Relaxed structures: Pb2CO3Br2

Hydrostatic pressure was applied to Pb2CO3Br2. The atoms and the lattice relaxed at each pressure.

Pb2CO3Br2 (P4/mbm), relaxed in r2SCAN (VASP):
{"group": "P4/mbm", "cell": {"a": 8.367, "c": 9.148}, "sites": [["Br", "4e", 0, 0, 0.2319], ["Br", "4h", 0.1513, 0.3487, 0.5], ["C", "4g", 0.1753, 0.3247, 0], ["O", "4g", 0.2138, 0.7138, 0], ["O", "8k", 0.1259, 0.3741, 0.125], ["Pb", "8k", 0.1614, 0.6614, 0.2504]]}

Pb2CO3Br2 (P4/mbm), at 2.5 GPa, relaxed in r2SCAN (VASP):
{"group": "P4/mbm", "cell": {"a": 8.227, "c": 9.0}, "sites": [["Br", "4e", 0, 0, 0.2324], ["Br", "4h", 0.1506, 0.3494, 0.5], ["C", "4g", 0.1766, 0.3234, 0], ["O", "4g", 0.2111, 0.7111, 0], ["O", "8k", 0.1263, 0.3737, 0.1268], ["Pb", "8k", 0.1599, 0.6599, 0.2541]]}

Pb2CO3Br2 (P4/mbm), at 2.5 GPa, relaxed in PBEsol (VASP):
{"group": "P4/mbm", "cell": {"a": 8.144, "c": 8.918}, "sites": [["Br", "4e", 0, 0, 0.2399], ["Br", "4h", 0.1488, 0.3512, 0.5], ["C", "4g", 0.178, 0.322, 0], ["O", "4g", 0.2084, 0.7084, 0], ["O", "8k", 0.1273, 0.3727, 0.1286], ["Pb", "8k", 0.1602, 0.6602, 0.2572]]}

Pb2CO3Br2 (P4/mbm), at 5 GPa, relaxed in r2SCAN (VASP):
{"group": "P4/mbm", "cell": {"a": 8.114, "c": 8.891}, "sites": [["Br", "4e", 0, 0, 0.2323], ["Br", "4h", 0.1505, 0.3495, 0.5], ["C", "4g", 0.1778, 0.3222, 0], ["O", "4g", 0.2086, 0.7086, 0], ["O", "8k", 0.1268, 0.3732, 0.1282], ["Pb", "8k", 0.1589, 0.6589, 0.2569]]}

Pb2CO3Br2 (P4/mbm), at 5 GPa, relaxed in PBEsol (VASP):
{"group": "P4/mbm", "cell": {"a": 8.033, "c": 8.813}, "sites": [["Br", "4e", 0, 0, 0.2391], ["Br", "4h", 0.1488, 0.3512, 0.5], ["C", "4g", 0.1792, 0.3208, 0], ["O", "4g", 0.206, 0.706, 0], ["O", "8k", 0.1278, 0.3722, 0.1299], ["Pb", "8k", 0.1592, 0.6592, 0.2598]]}

Pb2CO3Br2 (P4/mbm), at 7.5 GPa, relaxed in r2SCAN (VASP):
{"group": "P4/mbm", "cell": {"a": 8.019, "c": 8.802}, "sites": [["Br", "4e", 0, 0, 0.2317], ["Br", "4h", 0.1505, 0.3495, 0.5], ["C", "4g", 0.1788, 0.3212, 0], ["O", "4g", 0.2065, 0.7065, 0], ["O", "8k", 0.1272, 0.3728, 0.1293], ["Pb", "8k", 0.1583, 0.6583, 0.2591]]}

Pb2CO3Br2 (P4/mbm), at 7.5 GPa, relaxed in PBEsol (VASP):
{"group": "P4/mbm", "cell": {"a": 7.94, "c": 8.729}, "sites": [["Br", "4e", 0, 0, 0.2378], ["Br", "4h", 0.1491, 0.3509, 0.5], ["C", "4g", 0.1803, 0.3197, 0], ["O", "4g", 0.2038, 0.7038, 0], ["O", "8k", 0.1282, 0.3718, 0.1309], ["Pb", "8k", 0.1584, 0.6584, 0.2619]]}
